Relaxed structures: ZnGeAs2

The Zn and Ge atoms of ZnGeAs2 were arranged in different patterns on the sites that they share. All patterns used one cell of 16 atoms with 8 of these sites, and the atoms and the lattice relaxed.

ZnGeAs2 (Fdd2), relaxed in r2SCAN (VASP):
{"group": "Fdd2", "cell": {"a": 8.024, "b": 8.027, "c": 11.203}, "sites": [["As", "16b", 0.0005, 0.2495, 0.875], ["Ge", "8a", 0, 0, 0.75], ["Zn", "8a", 0, 0, 0.25]]}

ZnGeAs2 (Fdd2), relaxed in PBEsol (GPAW):
{"group": "Fdd2", "cell": {"a": 8.006, "b": 8.007, "c": 11.195}, "sites": [["As", "16b", 0.0009, 0.2492, 0.375], ["Ge", "8a", 0, 0, 0.75], ["Zn", "8a", 0, 0, 0.25]]}

ZnGeAs2 (Pmm2), relaxed in r2SCAN (VASP):
{"group": "Pmm2", "cell": {"a": 3.979, "b": 3.984, "c": 5.686}, "sites": [["As", "1b", 0, 0.5, 0.7436], ["As", "1c", 0.5, 0, 0.2568], ["Ge", "1a", 0, 0, 0.9999], ["Zn", "1d", 0.5, 0.5, 0.4997]]}

ZnGeAs2 (Pmm2), relaxed in PBEsol (GPAW):
{"group": "Pmm2", "cell": {"a": 3.983, "b": 3.983, "c": 5.656}, "sites": [["As", "1b", 0, 0.5, 0.741], ["As", "1c", 0.5, 0, 0.2591], ["Ge", "1a", 0, 0, 0], ["Zn", "1d", 0.5, 0.5, 0.4999]]}

ZnGeAs2 (Aem2), relaxed in r2SCAN (VASP):
{"group": "Aem2", "cell": {"a": 8.022, "b": 8.032, "c": 11.256}, "sites": [["As", "4c", 0.0039, 0.25, 0.8729], ["As", "4c", 0.4972, 0.25, 0.3764], ["As", "8d", 0.2453, 0.0007, 0.6253], ["Ge", "4b", 0.5, 0, 0.0093], ["Ge", "4c", 0.2484, 0.25, 0.7505], ["Zn", "4a", 0, 0, 0.4902], ["Zn", "4c", 0.2438, 0.25, 0.25]]}

ZnGeAs2 (Aem2), relaxed in PBEsol (GPAW):
{"group": "Aem2", "cell": {"a": 7.997, "b": 8.02, "c": 11.238}, "sites": [["As", "4c", 0.0026, 0.25, 0.8739], ["As", "4c", 0.4957, 0.25, 0.3757], ["As", "8d", 0.2434, 0.0006, 0.1253], ["Ge", "4b", 0.5, 0, 0.009], ["Ge", "4c", 0.2484, 0.25, 0.7506], ["Zn", "4a", 0, 0, 0.4903], ["Zn", "4c", 0.2436, 0.25, 0.2499]]}

ZnGeAs2 (Ama2), relaxed in r2SCAN (VASP):
{"group": "Ama2", "cell": {"a": 8.039, "b": 8.011, "c": 11.268}, "sites": [["As", "4b", 0.25, 0.4994, 0.129], ["As", "4b", 0.25, 0.4995, 0.6201], ["As", "8c", 0.0012, 0.2422, 0.875], ["Ge", "4a", 0, 0, 0.4925], ["Ge", "4b", 0.25, 0.2658, 0.749], ["Zn", "4a", 0, 0, 0.0081], ["Zn", "4b", 0.25, 0.233, 0.2514]]}

ZnGeAs2 (Ama2), relaxed in PBEsol (GPAW):
{"group": "Ama2", "cell": {"a": 8.017, "b": 7.987, "c": 11.256}, "sites": [["As", "4b", 0.25, 0.001, 0.119], ["As", "4b", 0.25, 0.4978, 0.1303], ["As", "8c", 0.0001, 0.2589, 0.3749], ["Ge", "4a", 0, 0, 0.4935], ["Ge", "4b", 0.25, 0.2656, 0.7489], ["Zn", "4a", 0, 0, 0.007], ["Zn", "4b", 0.25, 0.2329, 0.2516]]}
